Relaxed structures: NaO2

Films of NaO2 with (010) faces were cut to different thicknesses. Each has the bulk's composition, and bare surfaces. The in-plane lattice was held at the bulk's, and all atoms relaxed.

NaO2 (Pnnm), relaxed in PBEsol (VASP):
{"group": "Pnnm", "cell": {"a": 4.579, "b": 5.544, "c": 2.906}, "sites": [["Na", "2a", 0, 0, 0], ["O", "4g", 0.104, 0.4155, 0]]}

The (010) surface of NaO2 (Pnnm), 5.6 Å film, relaxed in PBEsol (VASP):
6
Lattice="2.9056 0 0 0 4.579 0 0 0 16.7184" pbc="T T F"
O 1.453 2.797 6.476
Na 0 4.556 7.051
O 1.453 1.805 7.373
O 0 4.094 9.345
Na 1.453 2.267 9.668
O 0 0.508 10.242

The (010) surface of NaO2 (Pnnm), 8.3 Å film, relaxed in PBEsol (VASP):
9
Lattice="2.9056 0 0 0 4.579 0 0 0 19.4954" pbc="T T F"
O 1.453 2.82 6.457
Na 0 0.008 7.05
O 1.453 1.848 7.368
O 0 4.086 9.289
Na 1.453 2.289 9.748
O 0 0.493 10.207
O 1.453 2.731 12.127
Na 0 4.571 12.446
O 1.453 1.759 13.039

The (010) surface of NaO2 (Pnnm), 11.1 Å film, relaxed in PBEsol (VASP):
12
Lattice="2.9056 0 0 0 4.579 0 0 0 22.2724" pbc="T T F"
O 1.453 2.808 6.458
Na 0 4.576 7.039
O 1.453 1.834 7.369
O 0 4.077 9.283
Na 1.453 2.27 9.749
O 0 0.461 10.216
O 1.453 2.751 12.057
Na 0 4.56 12.523
O 1.453 1.787 12.99
O 0 4.123 14.904
Na 1.453 2.287 15.233
O 0 0.519 15.815

The (010) surface of NaO2 (Pnnm), 13.9 Å film, relaxed in PBEsol (VASP):
15
Lattice="2.9056 0 0 0 4.579 0 0 0 25.0494" pbc="T T F"
O 1.453 2.82 6.462
Na 0 0.009 7.045
O 1.453 1.845 7.372
O 0 4.093 9.288
Na 1.453 2.284 9.744
O 0 0.479 10.22
O 1.453 2.762 12.053
Na 0 0 12.525
O 1.453 1.817 12.996
O 0 4.1 14.829
Na 1.453 2.295 15.305
O 0 0.486 15.761
O 1.453 2.734 17.677
Na 0 4.57 18.005
O 1.453 1.759 18.588
